Relaxed structures: Mo2SeTe3

In Mo2SeTe3, one Te atom in 12 (site 3 of 3) was replaced by P, Sb or Bi. All runs used one cell of 24 atoms, in which the atoms and the lattice relaxed.

P substituting for Te (site 3 of 3) in Mo2SeTe3 (P3m1), 1 in 12, relaxed in rev-vdW-DF2 (VASP):
{"group": "P3m1", "cell": {"a": 6.937, "c": 13.496}, "sites": [["Mo", "1a", 0, 0, 0.7598], ["Mo", "1b", "1/3", "2/3", 0.2513], ["Mo", "3d", 0.3214, 0.1607, 0.2515], ["Mo", "3d", 0.5003, 0.0005, 0.758], ["P", "1a", 0, 0, 0.3569], ["Se", "1b", "1/3", "2/3", 0.8768], ["Se", "3d", 0.3346, 0.1673, 0.8772], ["Te", "1a", 0, 0, 0.1082], ["Te", "1b", "1/3", "2/3", 0.6213], ["Te", "3d", 0.0005, 0.5002, 0.1156], ["Te", "3d", 0.3304, 0.1652, 0.6208], ["Te", "3d", 0.5011, 0.0022, 0.3855]]}

Sb substituting for Te (site 3 of 3) in Mo2SeTe3 (P3m1), 1 in 12, spin-polarized, relaxed in rev-vdW-DF2 (VASP):
{"group": "P3m1", "cell": {"a": 6.934, "c": 13.722}, "sites": [["Mo", "1a", 0, 0, 0.7607], ["Mo", "1b", "1/3", "2/3", 0.2453], ["Mo", "3d", 0.0001, 0.5001, 0.7613], ["Mo", "3d", 0.3268, 0.1634, 0.2442], ["Sb", "1a", 0, 0, 0.3878], ["Se", "1b", "1/3", "2/3", 0.8779], ["Se", "3d", 0.333, 0.1665, 0.8777], ["Te", "1a", 0, 0, 0.1084], ["Te", "1b", "1/3", "2/3", 0.6256], ["Te", "3d", 0.3339, 0.167, 0.6255], ["Te", "3d", 0.5001, 0.0002, 0.3783], ["Te", "3d", 0.5003, 0.0007, 0.1112]]}

Bi substituting for Te (site 3 of 3) in Mo2SeTe3 (P3m1), 1 in 12, relaxed in rev-vdW-DF2 (VASP):
{"group": "P3m1", "cell": {"a": 6.94, "c": 13.815}, "sites": [["Bi", "1a", 0, 0, 0.3937], ["Mo", "1a", 0, 0, 0.7616], ["Mo", "1b", "1/3", "2/3", 0.2436], ["Mo", "3d", 0.0004, 0.5002, 0.7623], ["Mo", "3d", 0.3275, 0.1638, 0.2421], ["Se", "1b", "1/3", "2/3", 0.8782], ["Se", "3d", 0.3329, 0.1665, 0.8779], ["Te", "1a", 0, 0, 0.1081], ["Te", "1b", "1/3", "2/3", 0.6273], ["Te", "3d", 0.0003, 0.5001, 0.3755], ["Te", "3d", 0.3345, 0.1672, 0.6278], ["Te", "3d", 0.5004, 0.0009, 0.1103]]}
